Relaxed structures: MgSb2F8

In MgSb2F8, a fraction x of the Sb atoms was replaced by Bi. Every composition used one cell of 11 atoms with 2 of these sites, and the atoms and the lattice relaxed.

MgSb2F8 (C2/m), relaxed in optB86b-vdW (VASP):
{"group": "C2/m", "cell": {"a": 9.407, "b": 6.993, "c": 4.978, "beta": 108.48}, "sites": [["F", "4i", 0.1016, 0.5, 0.8839], ["F", "4i", 0.1283, 0, 0.744], ["F", "8j", 0.1392, 0.1959, 0.2373], ["Mg", "2a", 0, 0, 0], ["Sb", "4i", 0.1693, 0.5, 0.3171]]}

MgSb2F8 (C2/m), relaxed in vdW-DF2 (VASP):
{"group": "C2/m", "cell": {"a": 9.719, "b": 7.143, "c": 5.012, "beta": 109.0}, "sites": [["F", "4i", 0.0989, 0.5, 0.8727], ["F", "4i", 0.1277, 0, 0.7521], ["F", "8j", 0.1365, 0.1942, 0.2408], ["Mg", "2a", 0, 0, 0], ["Sb", "4i", 0.174, 0.5, 0.3127]]}

MgSb2F8 (C2/m), relaxed in r2SCAN+D4+SOC (our DFT code):
{"group": "C2/m", "cell": {"a": 9.188, "b": 6.895, "c": 5.132, "beta": 106.95}, "sites": [["F", "4i", 0.1072, 0.5, 0.9012], ["F", "4i", 0.1293, 0, 0.7416], ["F", "8j", 0.1375, 0.1987, 0.2243], ["Mg", "2a", 0, 0, 0], ["Sb", "4i", 0.1632, 0.5, 0.3062]]}

MgSb2F8 (C2/m), relaxed in HSE06+D3(BJ) (our DFT code):
{"group": "C2/m", "cell": {"a": 9.249, "b": 6.905, "c": 5.098, "beta": 107.22}, "sites": [["F", "4i", 0.1057, 0.5, 0.8984], ["F", "4i", 0.1301, 0, 0.7444], ["F", "8j", 0.1368, 0.199, 0.2265], ["Mg", "2a", 0, 0, 0], ["Sb", "4i", 0.1649, 0.5, 0.3055]]}

MgSb2F8 (C2/m), relaxed in LDA (CP2K) (doubtful: it relaxed to a cell whose proportions differ from the given one's by over 8%):
{"group": "C2/m", "cell": {"a": 9.399, "b": 6.98, "c": 4.778, "beta": 109.0}, "sites": [["F", "4i", 0.0999, 0.5, 0.8738], ["F", "4i", 0.126, 0, 0.7369], ["F", "8j", 0.1436, 0.1913, 0.2462], ["Mg", "2a", 0, 0, 0], ["Sb", "4i", 0.1727, 0.5, 0.3323]]}

MgBiSbF8 (Cm), relaxed in rVV10 (our DFT code):
{"group": "Cm", "cell": {"a": 9.753, "b": 7.221, "c": 4.779, "beta": 109.46}, "sites": [["Bi", "2a", 0.1771, 0.5, 0.3512], ["F", "2a", 0.0898, 0.5, 0.8264], ["F", "2a", 0.1332, 0, 0.7601], ["F", "2a", 0.377, 0.5, 0.2504], ["F", "2a", 0.4061, 0, 0.1336], ["F", "4b", 0.1361, 0.1889, 0.255], ["F", "4b", 0.3594, 0.309, 0.7479], ["Mg", "2a", 0.0014, 0, 0.0031], ["Sb", "2a", 0.3244, 0, 0.6694]]}

MgBiSbF8 (Cm), relaxed in optB86b-vdW (VASP):
{"group": "Cm", "cell": {"a": 9.671, "b": 7.156, "c": 4.75, "beta": 109.49}, "sites": [["Bi", "2a", 0.1762, 0.5, 0.3528], ["F", "2a", 0.0906, 0.5, 0.8303], ["F", "2a", 0.1344, 0, 0.7592], ["F", "2a", 0.3772, 0.5, 0.2529], ["F", "2a", 0.406, 0, 0.1297], ["F", "4b", 0.1367, 0.189, 0.2548], ["F", "4b", 0.3582, 0.3082, 0.748], ["Mg", "2a", 0.0011, 0, 0.0022], ["Sb", "2a", 0.3249, 0, 0.6673]]}

MgBiSbF8 (Cm), relaxed in vdW-DF2 (VASP):
{"group": "Cm", "cell": {"a": 9.872, "b": 7.292, "c": 4.843, "beta": 109.42}, "sites": [["Bi", "2a", 0.1781, 0.5, 0.3499], ["F", "2a", 0.0876, 0.5, 0.8211], ["F", "2a", 0.1333, 0, 0.7647], ["F", "2a", 0.3766, 0.5, 0.2448], ["F", "2a", 0.4067, 0, 0.1364], ["F", "4b", 0.1344, 0.189, 0.2548], ["F", "4b", 0.3612, 0.3094, 0.7471], ["Mg", "2a", 0.002, 0, 0.0039], ["Sb", "2a", 0.3244, 0, 0.6755]]}

MgBiSbF8 (Cm), relaxed in r2SCAN+D4+SOC (our DFT code):
{"group": "Cm", "cell": {"a": 9.507, "b": 7.067, "c": 4.886, "beta": 108.95}, "sites": [["Bi", "2a", 0.1749, 0.5, 0.3406], ["F", "2a", 0.0958, 0.5, 0.8637], ["F", "2a", 0.1334, 0, 0.7513], ["F", "2a", 0.377, 0.5, 0.2534], ["F", "2a", 0.3988, 0, 0.1126], ["F", "4b", 0.135, 0.1912, 0.2427], ["F", "4b", 0.3594, 0.3061, 0.7557], ["Mg", "2a", 0.0016, 0, 0.0005], ["Sb", "2a", 0.3296, 0, 0.6811]]}

MgBiSbF8 (Cm), relaxed in HSE06+D3(BJ) (our DFT code):
{"group": "Cm", "cell": {"a": 9.564, "b": 7.075, "c": 4.837, "beta": 109.23}, "sites": [["Bi", "2a", 0.1762, 0.5, 0.3403], ["F", "2a", 0.0934, 0.5, 0.8557], ["F", "2a", 0.1351, 0, 0.7569], ["F", "2a", 0.376, 0.5, 0.2496], ["F", "2a", 0.4016, 0, 0.1174], ["F", "4b", 0.1343, 0.1916, 0.2465], ["F", "4b", 0.3597, 0.3062, 0.7523], ["Mg", "2a", 0.0017, 0, 0.0019], ["Sb", "2a", 0.328, 0, 0.6805]]}

MgBiSbF8 (Cm), relaxed in LDA (CP2K):
{"group": "Cm", "cell": {"a": 9.619, "b": 7.113, "c": 4.641, "beta": 109.39}, "sites": [["Bi", "2a", 0.1758, 0.5, 0.3535], ["F", "2a", 0.0904, 0.5, 0.8239], ["F", "2a", 0.1322, 0, 0.7526], ["F", "2a", 0.38, 0.5, 0.2638], ["F", "2a", 0.4066, 0, 0.1361], ["F", "4b", 0.1409, 0.1858, 0.257], ["F", "4b", 0.3551, 0.31, 0.7498], ["Mg", "2a", 0, 0, 0.0001], ["Sb", "2a", 0.3231, 0, 0.6563]]}

MgBi2F8 (C2/m), unstable to distortion according to a learned potential, relaxed in rVV10 (our DFT code):
{"group": "C2/m", "cell": {"a": 9.835, "b": 7.326, "c": 4.717, "beta": 109.51}, "sites": [["Bi", "4i", 0.1781, 0.5, 0.3572], ["F", "4i", 0.0888, 0.5, 0.8254], ["F", "4i", 0.1263, 0, 0.759], ["F", "8j", 0.1393, 0.1867, 0.2599], ["Mg", "2a", 0, 0, 0]]}

MgBi2F8 (C2/m), unstable to distortion according to a learned potential, relaxed in optB86b-vdW (VASP):
{"group": "C2/m", "cell": {"a": 9.768, "b": 7.265, "c": 4.678, "beta": 109.58}, "sites": [["Bi", "4i", 0.1777, 0.5, 0.3601], ["F", "4i", 0.0888, 0.5, 0.827], ["F", "4i", 0.1265, 0, 0.7577], ["F", "8j", 0.1403, 0.1868, 0.2603], ["Mg", "2a", 0, 0, 0]]}

MgBi2F8 (C2/m), unstable to distortion according to a learned potential, relaxed in HSE06+D3(BJ) (our DFT code):
{"group": "C2/m", "cell": {"a": 9.722, "b": 7.215, "c": 4.698, "beta": 109.95}, "sites": [["Bi", "4i", 0.1783, 0.5, 0.3487], ["F", "4i", 0.09, 0.5, 0.8397], ["F", "4i", 0.1286, 0, 0.7629], ["F", "8j", 0.1381, 0.1874, 0.2612], ["Mg", "2a", 0, 0, 0]]}
